Relaxed structures: La3ScO6

Films of La3ScO6 with (010) faces were cut to different thicknesses. Each has the bulk's composition, and bare surfaces. Indices refer to the conventional cell of the ordered crystal (Amm2). The in-plane lattice was held at the bulk's, and all atoms relaxed.

La3ScO6 (Amm2), relaxed in r2SCAN+D3(BJ):
{"group": "Amm2", "cell": {"a": 3.911, "b": 9.399, "c": 8.467}, "sites": [["La", "2a", 0, 0, 0.1854], ["La", "4e", 0.5, 0.1943, 0.4978], ["O", "2a", 0, 0, 0.484], ["O", "2b", 0.5, 0, 0.7154], ["O", "4d", 0, 0.1546, 0.9469], ["O", "4e", 0.5, 0.1548, 0.2201], ["Sc", "2a", 0, 0, 0.7856]]}

The (010) surface of La3ScO6 (Amm2), 4.7 Å film, relaxed in HSE06:
10
Lattice="8.5049 0 0 0 3.8971 0 0 0 16.627" pbc="T T F"
La 6.573 1.949 6.671
O 4.613 1.949 6.877
O 1.782 0 6.964
Sc 0.507 0 8.314
La 3.59 0 8.314
O 6.453 0 8.314
O 8.165 1.949 8.314
O 1.782 0 9.663
O 4.613 1.949 9.75
La 6.573 1.949 9.956

The (010) surface of La3ScO6 (Amm2), 4.7 Å film, relaxed in PBEsol:
10
Lattice="8.4597 0 0 0 3.8801 0 0 0 16.627" pbc="T T F"
La 6.544 1.94 6.675
O 4.574 1.94 6.889
O 1.782 0 6.97
Sc 0.499 0 8.314
La 3.594 0 8.314
O 6.401 0 8.314
O 8.12 1.94 8.314
O 1.782 0 9.657
O 4.574 1.94 9.738
La 6.544 1.94 9.952

The (010) surface of La3ScO6 (Amm2), 4.7 Å film, relaxed in r2SCAN:
10
Lattice="8.5153 0 0 0 3.912 0 0 0 16.627" pbc="T T F"
La 6.588 1.956 6.661
O 4.616 1.956 6.875
O 1.78 0 6.959
Sc 0.497 0 8.314
La 3.602 0 8.314
O 6.457 0 8.314
O 8.182 1.956 8.314
O 1.78 0 9.668
O 4.616 1.956 9.752
La 6.588 1.956 9.966

The (010) surface of La3ScO6 (Amm2), 4.7 Å film, relaxed in r2SCAN+D3(BJ):
10
Lattice="8.4894 0 0 0 3.9036 0 0 0 16.627" pbc="T T F"
La 6.572 1.952 6.659
O 4.6 1.952 6.873
O 1.772 0 6.957
Sc 0.493 0 8.314
La 3.593 0 8.314
O 6.437 0 8.314
O 8.157 1.952 8.314
O 1.772 0 9.67
O 4.6 1.952 9.754
La 6.572 1.952 9.968

The (010) surface of La3ScO6 (Amm2), 9.3 Å film, relaxed in HSE06:
20
Lattice="8.5049 0 0 0 3.8971 0 0 0 21.2992" pbc="T T F"
O 4.75 1.949 6.473
La 6.817 1.949 6.649
O 1.511 0 7.002
La 3.7 0 7.77
O 6.704 0 7.797
Sc 0.382 0 8.49
O 8.305 1.949 8.906
O 4.205 1.949 9.267
O 1.938 0 9.785
La 6.338 1.949 10.353
La 2.085 1.949 10.946
O 6.191 0 11.514
O 8.457 1.949 12.033
O 4.053 1.949 12.393
Sc 4.635 0 12.809
O 2.452 0 13.502
La 7.953 0 13.529
O 5.764 0 14.297
La 2.564 1.949 14.65
O 0.497 1.949 14.826

The (010) surface of La3ScO6 (Amm2), 9.3 Å film, relaxed in PBEsol:
20
Lattice="8.4597 0 0 0 3.8801 0 0 0 21.2992" pbc="T T F"
O 4.711 1.94 6.582
La 6.789 1.94 6.725
O 1.515 0 7.016
La 3.701 0 7.838
O 6.599 0 7.895
Sc 0.398 0 8.505
O 8.254 1.94 8.854
O 4.148 1.94 9.364
O 1.95 0 9.775
La 6.348 1.94 10.351
La 2.119 1.94 10.948
O 6.179 0 11.524
O 8.378 1.94 11.935
O 4.025 1.94 12.445
Sc 4.628 0 12.794
O 2.369 0 13.405
La 7.931 0 13.461
O 5.744 0 14.284
La 2.559 1.94 14.574
O 0.482 1.94 14.717

The (010) surface of La3ScO6 (Amm2), 9.3 Å film, relaxed in r2SCAN:
20
Lattice="8.5153 0 0 0 3.912 0 0 0 21.2992" pbc="T T F"
O 4.772 1.956 6.495
La 6.847 1.956 6.685
O 1.486 0 6.996
La 3.708 0 7.784
O 6.68 0 7.868
Sc 0.385 0 8.51
O 8.335 1.956 8.908
O 4.183 1.956 9.285
O 1.957 0 9.78
La 6.353 1.956 10.348
La 2.095 1.956 10.951
O 6.214 0 11.519
O 8.44 1.956 12.015
O 4.077 1.956 12.392
Sc 4.643 0 12.789
O 2.422 0 13.431
La 7.966 0 13.515
O 5.744 0 14.304
La 2.59 1.956 14.614
O 0.514 1.956 14.804

The (010) surface of La3ScO6 (Amm2), 9.3 Å film, relaxed in r2SCAN+D3(BJ):
20
Lattice="8.4894 0 0 0 3.9036 0 0 0 21.2992" pbc="T T F"
O 4.766 1.952 6.495
La 6.838 1.952 6.701
O 1.46 0 6.996
La 3.696 0 7.786
O 6.654 0 7.896
Sc 0.382 0 8.526
O 8.318 1.952 8.932
O 4.167 1.952 9.277
O 1.962 0 9.778
La 6.326 1.952 10.347
La 2.081 1.952 10.952
O 6.206 0 11.521
O 8.412 1.952 12.023
O 4.074 1.952 12.367
Sc 4.626 0 12.773
O 2.409 0 13.403
La 7.94 0 13.513
O 5.705 0 14.303
La 2.594 1.952 14.598
O 0.521 1.952 14.805

The (010) surface of La3ScO6 (Amm2), 14.0 Å film, relaxed in HSE06:
30
Lattice="8.5049 0 0 0 3.8971 0 0 0 25.9715" pbc="T T F"
O 4.672 1.949 6.624
La 6.785 1.949 6.685
O 1.547 0 7.007
La 3.702 0 7.825
O 6.549 0 7.869
Sc 0.443 0 8.502
O 8.221 1.949 8.625
O 4.194 1.949 9.484
O 1.97 0 9.788
La 6.402 1.949 10.239
La 2.375 1.949 11.064
O 6.107 0 11.527
O 8.478 1.949 11.548
O 2.31 0 12.986
Sc 4.728 0 12.986
La 8.268 0 12.986
O 4.262 1.949 12.986
O 6.107 0 14.444
O 8.478 1.949 14.423
La 2.375 1.949 14.907
La 6.402 1.949 15.732
O 1.97 0 16.184
O 4.194 1.949 16.487
O 8.221 1.949 17.346
Sc 0.443 0 17.47
La 3.702 0 18.147
O 6.549 0 18.102
O 1.547 0 18.965
O 4.672 1.949 19.347
La 6.785 1.949 19.287

The (010) surface of La3ScO6 (Amm2), 14.0 Å film, relaxed in PBEsol:
30
Lattice="8.4597 0 0 0 3.8801 0 0 0 25.9715" pbc="T T F"
O 4.646 1.94 6.691
La 6.756 1.94 6.745
O 1.541 0 7.058
La 3.696 0 7.891
O 6.477 0 7.961
Sc 0.446 0 8.557
O 8.181 1.94 8.646
O 4.164 1.94 9.524
O 1.983 0 9.818
La 6.368 1.94 10.249
La 2.367 1.94 11.098
O 6.085 0 11.543
O 8.428 1.94 11.551
O 2.279 0 12.986
Sc 4.708 0 12.986
La 8.217 0 12.986
O 4.218 1.94 12.986
O 6.085 0 14.428
O 8.428 1.94 14.421
La 2.367 1.94 14.874
La 6.368 1.94 15.722
O 1.983 0 16.153
O 4.164 1.94 16.448
O 8.181 1.94 17.326
Sc 0.446 0 17.415
O 6.477 0 18.011
La 3.696 0 18.081
O 1.541 0 18.913
La 6.756 1.94 19.226
O 4.646 1.94 19.28

The (010) surface of La3ScO6 (Amm2), 14.0 Å film, relaxed in r2SCAN:
30
Lattice="8.5153 0 0 0 3.912 0 0 0 25.9715" pbc="T T F"
O 4.695 1.956 6.618
La 6.817 1.956 6.691
O 1.531 0 7.003
La 3.711 0 7.824
O 6.549 0 7.91
Sc 0.441 0 8.518
O 8.248 1.956 8.626
O 4.188 1.956 9.471
O 1.982 0 9.789
La 6.403 1.956 10.228
La 2.378 1.956 11.07
O 6.106 0 11.526
O 8.481 1.956 11.544
O 2.309 0 12.986
Sc 4.728 0 12.986
La 8.268 0 12.986
O 4.264 1.956 12.986
O 6.106 0 14.445
O 8.481 1.956 14.428
La 2.378 1.956 14.902
La 6.403 1.956 15.744
O 1.982 0 16.182
O 4.188 1.956 16.5
O 8.248 1.956 17.345
Sc 0.441 0 17.454
La 3.711 0 18.148
O 6.549 0 18.061
O 1.531 0 18.969
La 6.817 1.956 19.281
O 4.695 1.956 19.354

The (010) surface of La3ScO6 (Amm2), 14.0 Å film, relaxed in r2SCAN+D3(BJ):
30
Lattice="8.4894 0 0 0 3.9036 0 0 0 25.9715" pbc="T T F"
O 4.688 1.952 6.628
La 6.809 1.952 6.709
O 1.512 0 7.015
La 3.699 0 7.835
O 6.528 0 7.94
Sc 0.437 0 8.541
O 8.227 1.952 8.647
O 4.171 1.952 9.473
O 1.983 0 9.8
La 6.379 1.952 10.233
La 2.372 1.952 11.079
O 6.085 0 11.53
O 8.456 1.952 11.547
O 2.304 0 12.986
Sc 4.709 0 12.986
La 8.238 0 12.986
O 4.25 1.952 12.986
O 6.085 0 14.442
O 8.456 1.952 14.424
La 2.372 1.952 14.892
La 6.379 1.952 15.739
O 1.983 0 16.171
O 4.171 1.952 16.498
O 8.227 1.952 17.325
Sc 0.437 0 17.431
O 6.528 0 18.031
La 3.699 0 18.136
O 1.512 0 18.957
O 4.688 1.952 19.344
La 6.809 1.952 19.262

The (010) surface of La3ScO6 (Amm2), 18.7 Å film, relaxed in HSE06:
40
Lattice="8.5049 0 0 0 3.8971 0 0 0 30.6437" pbc="T T F"
O 4.649 1.949 6.42
La 6.772 1.949 6.612
O 1.428 0 6.93
La 3.648 0 7.612
O 6.528 0 7.751
Sc 0.361 0 8.463
O 8.166 1.949 8.668
O 4.154 1.949 9.222
O 1.946 0 9.711
La 6.257 1.949 10.228
La 2.382 1.949 10.888
O 6.24 0 11.449
O 0.073 1.949 11.652
O 4.402 1.949 12.304
Sc 4.731 0 12.87
La 8.199 0 12.95
O 2.495 0 13.214
O 6.101 0 14.301
O 8.475 1.949 14.539
La 2.293 1.949 14.822
La 6.546 1.949 15.821
O 4.223 1.949 16.105
O 1.849 0 16.342
O 6.748 0 17.429
La 3.947 0 17.694
Sc 0.478 0 17.774
O 0.149 1.949 18.34
O 4.326 1.949 18.991
O 1.988 0 19.195
La 6.635 1.949 19.755
La 2.004 1.949 20.416
O 6.199 0 20.933
O 8.407 1.949 21.422
O 3.913 1.949 21.976
Sc 4.614 0 22.18
O 2.276 0 22.892
La 7.901 0 23.031
O 5.681 0 23.713
La 2.519 1.949 24.032
O 0.396 1.949 24.223

The (010) surface of La3ScO6 (Amm2), 18.7 Å film, relaxed in PBEsol:
40
Lattice="8.4597 0 0 0 3.8801 0 0 0 30.6437" pbc="T T F"
O 4.611 1.94 6.594
La 6.73 1.94 6.753
O 1.43 0 7.05
La 3.642 0 7.783
O 6.436 0 7.931
Sc 0.374 0 8.581
O 8.121 1.94 8.733
O 4.126 1.94 9.383
O 1.96 0 9.803
La 6.26 1.94 10.304
La 2.379 1.94 11.013
O 6.177 0 11.544
O 0.01 1.94 11.653
O 4.336 1.94 12.515
Sc 4.74 0 12.973
La 8.186 0 12.99
O 2.382 0 13.157
O 6.132 0 14.38
O 0.006 1.94 14.544
La 2.327 1.94 14.789
La 6.557 1.94 15.854
O 4.236 1.94 16.1
O 1.902 0 16.264
O 6.612 0 17.486
Sc 0.511 0 17.671
La 3.957 0 17.653
O 0.106 1.94 18.128
O 4.24 1.94 18.991
O 1.947 0 19.1
La 6.609 1.94 19.631
La 2.03 1.94 20.34
O 6.19 0 20.841
O 8.356 1.94 21.261
O 3.891 1.94 21.911
Sc 4.604 0 22.063
O 2.207 0 22.713
La 7.872 0 22.861
O 5.66 0 23.594
La 2.5 1.94 23.891
O 0.381 1.94 24.049

The (010) surface of La3ScO6 (Amm2), 18.7 Å film, relaxed in r2SCAN:
40
Lattice="8.5153 0 0 0 3.912 0 0 0 30.6437" pbc="T T F"
O 4.669 1.956 6.476
La 6.799 1.956 6.659
O 1.424 0 6.959
La 3.662 0 7.673
O 6.52 0 7.838
Sc 0.371 0 8.507
O 8.197 1.956 8.685
O 4.152 1.956 9.281
O 1.961 0 9.742
La 6.289 1.956 10.244
La 2.387 1.956 10.944
O 6.219 0 11.481
O 0.025 1.956 11.637
O 4.383 1.956 12.425
Sc 4.751 0 12.916
La 8.222 0 12.963
O 2.432 0 13.157
O 6.131 0 14.345
O 8.5 1.956 14.541
La 2.319 1.956 14.798
La 6.577 1.956 15.846
O 4.242 1.956 16.103
O 1.873 0 16.299
O 6.69 0 17.487
Sc 0.493 0 17.728
La 3.964 0 17.681
O 0.125 1.956 18.219
O 4.283 1.956 19.007
O 1.961 0 19.162
La 6.644 1.956 19.7
La 2.031 1.956 20.399
O 6.219 0 20.902
O 8.409 1.956 21.363
O 3.939 1.956 21.959
Sc 4.629 0 22.137
O 2.263 0 22.805
La 7.92 0 22.971
O 5.682 0 23.684
La 2.541 1.956 23.985
O 0.411 1.956 24.168

The (010) surface of La3ScO6 (Amm2), 18.7 Å film, relaxed in r2SCAN+D3(BJ):
40
Lattice="8.4894 0 0 0 3.9036 0 0 0 30.6437" pbc="T T F"
O 4.66 1.952 6.514
La 6.789 1.952 6.699
O 1.406 0 6.99
La 3.651 0 7.712
O 6.498 0 7.891
Sc 0.369 0 8.548
O 8.176 1.952 8.723
O 4.136 1.952 9.314
O 1.963 0 9.769
La 6.272 1.952 10.269
La 2.38 1.952 10.976
O 6.192 0 11.509
O 0.016 1.952 11.649
O 4.361 1.952 12.473
Sc 4.738 0 12.944
La 8.199 0 12.978
O 2.41 0 13.146
O 6.121 0 14.367
O 8.479 1.952 14.548
La 2.321 1.952 14.788
La 6.566 1.952 15.856
O 4.234 1.952 16.096
O 1.877 0 16.276
O 6.655 0 17.497
Sc 0.494 0 17.7
La 3.954 0 17.665
O 0.117 1.952 18.171
O 4.261 1.952 18.995
O 1.947 0 19.135
La 6.625 1.952 19.667
La 2.027 1.952 20.375
O 6.208 0 20.874
O 8.381 1.952 21.33
O 3.931 1.952 21.921
Sc 4.614 0 22.095
O 2.253 0 22.752
La 7.895 0 22.932
O 5.65 0 23.653
La 2.545 1.952 23.945
O 0.416 1.952 24.13
